PdMnBO4 (Pnma)

The starting structure is that of PbFeBO4 (Pnma), with Fe replaced by Mn, and Pb replaced by Pd.

Method
VASP relaxed the atoms and the lattice in PBE+U, with PBE PAW potentials (B, O, Mn_pv, Pd), a 520 eV cutoff, Gaussian smearing of 0.05 eV, U = 3.9 eV on Mn d and 3×4×3 k-points along the computed cell's own vectors. r2SCAN was run once at that geometry, with no U, from the same starting spins. The spins are collinear and spin–orbit coupling is left out, so no moment has an orbital part. An atom's moment is the part within a sphere round it, so the atoms' moments needn't add up to the cell's. In a test, such moments on V to Ni lay typically 0.2 to 0.4 μB from measured ordered moments. In a test, a search of spin orders like the one below ended with antiparallel spins for three in four known antiferromagnets, and with parallel ones for seven in eight ferromagnets.

Computing times, on virtual CPUs of a shared server
Method | k-points | Work | Runs | Total CPU time
PBE+U (VASP) | 3×4×3 | 1 cell of 28 atoms, relaxed | 5 | 3 h
r2SCAN (VASP) | 3×4×3 | 1 cell of 28 atoms, fixed geometry | 1 | 65 min
A total includes any relaxation, mostly from another method's geometry, and further runs for band edges, spin states, other properties or references, whose cells and meshes can differ.

The atoms moved far, or the cell changed much in shape, as it relaxed. So its bonds may not be those of the starting structure. In a metal, r2SCAN tends to overstate moments. The PBE+U formation energy is against the pure elements, each relaxed by the same method but with no U on Mn. It includes the fitted corrections of Wang et al. (2021) that the Materials Project uses: −0.687 eV for each O and −1.668 eV for each Mn. In a test on known compounds, such values lay typically 0.05 eV per atom from measured enthalpies, and over 0.18 in one case of ten. It doesn't show whether the crystal is stable against other compounds.

Structure
The crystal is orthorhombic, Pnma (No. 62), with a = 7.065 Å, b = 6.247 Å, c = 8.675 Å. These and the sites are of the conventional cell, and the computed one has 28 atoms.

Element | Site | Position | Spin moment in PBE+U (μB) | Spin moment in r2SCAN (μB)
B | 4c | 0.2636, 1/4, 0.2218 | 0.02 | 0.02
O | 8d | 0.3185, 0.0644, 0.2938 | 0.01 | 0.04
O | 4c | 0.1613, 1/4, 0.0851 | −0.06 | −0.03
O | 4c | 0.0650, 3/4, 0.1362 | −0.12 | −0.08
Mn | 4a | 0, 0, 0 | 4.14 | 3.94
Pd | 4c | 0.1917, 1/4, 0.7505 | −0.11 | −0.05

Results
Net spin moment of the 28-atom cell: PBE+U gives 16.01 μB, r2SCAN gives 16.00 μB
Formation energy: PBE+U gives −1.893 eV/atom
Volume: PBE+U gives 13.67 Å³ per atom

In PBE+U the state given has parallel spins, and no gap or one of under 0.1 eV. Its spins started with sizes of 5 μB on Mn. The crystal was first relaxed from a start with parallel spins, and two other patterns of signs were then tried at that geometry. The first state is the one given. The nearest other had antiparallel spins that cancel, and lay 10 meV per atom of Mn above it. So small a difference leaves the true order open. The relaxation kept the symmetry of the atoms and their starting spins. Any distortions of under 0.02 Å were then averaged out.